Relaxed structures: Li2BaSrH6

In Li2BaSrH6, every Ba atom was replaced by Ca, Cd or Pb. Each began in the structure of Li2BaSrH6, and the atoms and the lattice relaxed within its symmetry.

Li2PbSrH6 (P4/mmm), held on the lattice of Li2BaSrH6, relaxed in PBEsol (VASP):
{"group": "P4/mmm", "cell": {"a": 3.856, "c": 7.731}, "sites": [["H", "1c", 0.5, 0.5, 0], ["H", "1d", 0.5, 0.5, 0.5], ["H", "4i", 0, 0.5, 0.2545], ["Li", "2h", 0.5, 0.5, 0.245], ["Pb", "1a", 0, 0, 0], ["Sr", "1b", 0, 0, 0.5]]}
